Sr2PtZn (R3m)

The starting structure is a calculated one from the Alexandria database (agm005620872).

How was it computed?
r2SCAN: meta-GGA DFT (our DFT code), gave the structure
HSE06: hybrid DFT (our DFT code), relaxed for itself
PBEsol: plane-wave DFT (our DFT code), relaxed for itself

Computing times, on virtual CPUs of a shared AMD EPYC server
Method | k-points | One run
r2SCAN (our DFT code) | 10×10×10 | 1.8 min on 1 CPU
r2SCAN (VASP) | 10×10×10 | not given
PBEsol (our DFT code) | 10×10×10 | 56 s on 1 CPU
r2SCAN+SOC (our DFT code) | 10×10×10 | 2.5 min on 2 CPUs
rMS-RPBEl (VASP) | 10×10×10 | not given
HSE06 (our DFT code) | 8×8×8 | 78 s on 6 CPUs
One run is the wall time to compute the 4-atom cell from scratch, at fixed geometry with those k-points, plus any analysis of its bands, orbitals and charges, which differs between methods.

The Fermi velocity is from interpolated bands, which at times puts it 10 to 20% too low. HSE06 tends to make a metal's bands too wide and its moments too large, so a GGA is often nearer to measurement. The density of states is a broadened average over interpolated bands, and can be 20% or more from the value at the Fermi level itself.

Where are the atoms?
data_Sr2PtZn
_symmetry_space_group_name_H-M 'R3m'
_symmetry_Int_Tables_number 160
_cell_length_a 4.415
_cell_length_b 4.415
_cell_length_c 23.63
_cell_angle_alpha 90
_cell_angle_beta 90
_cell_angle_gamma 120
loop_
_atom_site_label
_atom_site_fract_x
_atom_site_fract_y
_atom_site_fract_z
Zn1 0 0 0.2476
Sr1 0 0 0.9987
Sr2 0 0 0.8301
Pt1 0 0 0.5814

What does the calculation predict?
Property | Method and value
Formation energy (eV/atom) | r2SCAN gives −0.653, HSE06 gives −0.630, PBEsol gives −0.561
Volume per atom (Å³) | r2SCAN gives 33.24, HSE06 gives 33.65, PBEsol gives 31.98
Density of states at E_F (states/eV per atom) | r2SCAN gives 0.53, HSE06 gives 0.45, PBEsol gives 0.58
Highest phonon at Γ (cm⁻¹) | PBEsol gives 194
Mean Fermi velocity (10⁵ m/s) | r2SCAN gives 4.7, HSE06 gives 5.5, PBEsol gives 4.2

It has no band gap in r2SCAN. It has none in HSE06 either. With 13×13×13 k-points in place of 10×10×10, r2SCAN gives a mean Fermi velocity of 5.3 × 10⁵ m/s.

What is known of its stability?
At 0 K, PBEsol finds no imaginary vibration at the zone centre.